Mg10GaAs (Amm2)

This crystal was derived from Mg10AlAs (Amm2; itself made from Mg5Sn by substitution) by replacing Al by Ga.

How was it computed?
PBEsol: plane-wave DFT (VASP), gave the structure
SevenNet-l3i5: machine-learned potential, relaxed for itself

Computing times, on virtual CPUs of a shared server
Method | k-points | One run
PBEsol (VASP) | 10×10×3 | 5.4 min on 2 CPUs
r2SCAN+rVV10 (VASP) | 10×10×3 | 8.7 min on 12 CPUs
SevenNet-l3i5 | n/a | under 1 s on 1 CPU
One run is the wall time to compute the 12-atom cell from scratch, at fixed geometry with those k-points, plus any analysis of its bands, orbitals and charges, which differs between methods.

A machine-learned potential finds that this structure, once disturbed, distorts and gains at least 10 meV per atom. The density of states is a broadened average over interpolated bands, and can be 20% or more from the value at the Fermi level itself.

Where are the atoms?
{"space_group": "Amm2 (No. 38)", "abc_angstrom": [10.186, 3.186, 15.624], "angles": [90, 90, 90], "sites": [["Mg", "4c", 0.2526, 0, 0], ["Mg", "4c", 0.2441, 0, 0.6713], ["Mg", "4c", 0.2484, 0, 0.3327], ["Mg", "2b", 0.5, 0, 0.8813], ["Mg", "2b", 0.5, 0, 0.5641], ["Mg", "2a", 0, 0, 0.8777], ["Mg", "2a", 0, 0, 0.557], ["Ga", "2a", 0, 0, 0.2189], ["As", "2b", 0.5, 0, 0.2266]]}

What does the calculation predict?
Property | Method and value
Formation energy (eV/atom) | PBEsol gives −0.057, SevenNet-l3i5 gives −0.046
Volume per atom (Å³) | PBEsol gives 21.12, SevenNet-l3i5 gives 21.72
Density of states within 0.4 eV of E_F (states/eV per atom) | PBEsol gives 0.37

It has no band gap in PBEsol, and the states at the Fermi level are mainly Mg s and Mg p. With 14×14×4 k-points in place of 10×10×3, PBEsol gives a density of states within 0.4 eV of E_F of 0.40 states/eV per atom.

What is known of its stability?
At 0 K, SevenNet-l3i5 finds it unstable against strain.